Relaxed structures: Ag2CrO4

In Ag2CrO4, every Ag atom was replaced by Li or K. Each began in the structure of Ag2CrO4, and the atoms and the lattice relaxed within its symmetry.

K2CrO4 (Cmcm), relaxed in r2SCAN:
{"group": "Cmcm", "cell": {"a": 6.131, "b": 10.098, "c": 8.024}, "sites": [["Cr", "4c", 0, 0.1474, 0.25], ["K", "4b", 0, 0.5, 0], ["K", "4c", 0, 0.1905, 0.75], ["O", "8f", 0, 0.2414, 0.0842], ["O", "8g", 0.2189, 0.0524, 0.25]]}

K2CrO4 (Cmcm), held on the lattice of Ag2CrO4, relaxed in PBEsol:
{"group": "Cmcm", "cell": {"a": 5.993, "b": 9.139, "c": 6.872}, "sites": [["Cr", "4c", 0, 0.1418, 0.25], ["K", "4b", 0, 0.5, 0], ["K", "4c", 0, 0.1934, 0.75], ["O", "8f", 0, 0.2501, 0.0672], ["O", "8g", 0.2211, 0.0382, 0.25]]}

K2CrO4 (Cmcm), held on the lattice of Ag2CrO4, relaxed in r2SCAN:
{"group": "Cmcm", "cell": {"a": 5.995, "b": 9.259, "c": 6.968}, "sites": [["Cr", "4c", 0, 0.1431, 0.25], ["K", "4b", 0, 0.5, 0], ["K", "4c", 0, 0.1935, 0.75], ["O", "8f", 0, 0.2493, 0.0689], ["O", "8g", 0.2204, 0.0406, 0.25]]}
